Relaxed structures: Ge3Si7

One point defect at a time was put into Ge3Si7: Si vacancy (site 1 of 7); Si vacancy (site 2 of 7); F interstitial. The perfect cell has 30 atoms. Its lattice was held, and the atoms relaxed.

Ge3Si7 (Cm), relaxed in PBE (VASP):
{"group": "Cm", "cell": {"a": 6.796, "b": 3.924, "c": 16.168, "beta": 98.05}, "sites": [["Ge", "2a", 0.0017, 0.5, 0.5051], ["Ge", "2a", 0.0983, 0, 0.2948], ["Ge", "2a", 0.1499, 0, 0.4497], ["Si", "2a", 0.052, 0.5, 0.6563], ["Si", "2a", 0.1988, 0.5, 0.096], ["Si", "2a", 0.2479, 0.5, 0.2437], ["Si", "2a", 0.3, 0, 0.9001], ["Si", "2a", 0.3495, 0, 0.048], ["Si", "2a", 0.4012, 0.5, 0.7041], ["Si", "2a", 0.4506, 0.5, 0.8521]]}

A neutral Si vacancy (site 1 of 7) in Ge3Si7 (Cm), 30-atom cell, relaxed in PBE (VASP):
29
Lattice="0 6.7957 0 5.8853 3.3979 0 -1.9618 -1.1326 -16.0082" pbc="T T T"
Si 0.02 4.542 -15.355
Si 3.881 4.548 -15.366
Si 1.956 7.883 -15.366
Si -0.021 0.004 -14.565
Si 1.955 3.378 -14.565
Si 3.924 6.796 -14.545
Si -0.011 0.007 -12.163
Si 1.962 3.385 -12.163
Si 3.929 6.799 -12.141
Ge 0.006 2.26 -11.294
Ge 3.923 2.273 -11.294
Ge 1.953 5.658 -11.319
Ge 0.023 2.257 -8.774
Ge 3.928 2.289 -8.774
Ge 1.95 5.656 -8.791
Ge -0.023 4.517 -7.833
Ge 3.924 4.574 -7.83
Ge 2 7.907 -7.83
Si -0.036 4.51 -5.37
Si 3.931 4.596 -5.361
Si 2.023 7.902 -5.361
Si 0.009 0.005 -4.701
Si 1.97 3.403 -4.701
Si 3.941 6.806 -4.336
Si -0.005 -0.001 -2.346
Si 1.958 3.395 -2.346
Si -0.135 2.34 -1.762
Si 3.921 8.906 -1.762
Si 2.072 5.727 -1.744

A neutral Si vacancy (site 2 of 7) in Ge3Si7 (Cm), 30-atom cell, relaxed in PBE (VASP):
29
Lattice="0 6.7957 0 5.8853 3.3979 0 -1.9618 -1.1326 -16.0082" pbc="T T T"
Si 1.939 1.12 -15.619
Si -0.011 4.525 -15.268
Si 3.913 4.524 -15.268
Si 0.031 0.018 -14.591
Si 1.951 3.333 -14.602
Si 3.863 6.819 -14.602
Si 0.019 0.011 -12.191
Si 1.959 3.356 -12.197
Si 3.886 6.814 -12.197
Ge -0.023 2.272 -11.349
Ge 3.932 2.27 -11.33
Ge 1.956 5.639 -11.349
Ge -0.009 2.271 -8.829
Ge 3.933 2.271 -8.804
Ge 1.962 5.652 -8.829
Ge 1.955 1.129 -7.889
Ge 0.011 4.523 -7.862
Ge 3.922 4.544 -7.862
Si 1.963 1.133 -5.423
Si 0.024 4.527 -5.4
Si 3.933 4.553 -5.4
Si -0.016 -0.009 -4.617
Si 2.006 3.381 -4.604
Si 3.931 6.842 -4.604
Si -0.106 -0.061 -2.22
Si 2.1 3.327 -2.197
Si 3.931 6.951 -2.197
Si 0.008 2.269 -1.614
Si 1.969 5.668 -1.614

A neutral F interstitial in Ge3Si7 (Cm), 30-atom cell, spin-polarized, relaxed in PBE (VASP):
31
Lattice="0 6.7957 0 5.8853 3.3979 0 -1.9618 -1.1326 -16.0082" pbc="T T T"
Si -0.006 4.515 -15.194
Si 3.91 4.516 -15.238
Si 1.95 7.921 -15.195
Si -0.023 -0.007 -14.49
Si 1.967 3.394 -14.479
Si 3.912 6.769 -14.491
Si -0.051 0.005 -12.15
Si 3.907 6.74 -12.15
Si 1.986 3.406 -12.145
Ge 0.032 2.278 -11.382
Ge 1.901 5.676 -11.369
Ge 3.909 8.992 -11.37
Ge 0.095 2.316 -8.912
Ge 3.902 4.515 -8.893
Ge 1.827 5.711 -8.893
Ge 3.901 8.914 -8.894
Ge 1.937 1.118 -7.864
Ge -0.023 4.511 -7.865
F 3.983 4.548 -6.743
Si -0.015 4.515 -5.422
Si 1.946 7.915 -5.422
Si 3.92 4.522 -5.057
Si 1.913 3.364 -4.619
Si 0.034 6.753 -4.597
Si 3.908 6.837 -4.6
Si 1.941 3.38 -2.268
Si 0.012 6.768 -2.253
Si 3.911 6.809 -2.255
Si -0.017 2.249 -1.565
Si 3.914 2.268 -1.533
Si 1.966 5.644 -1.532
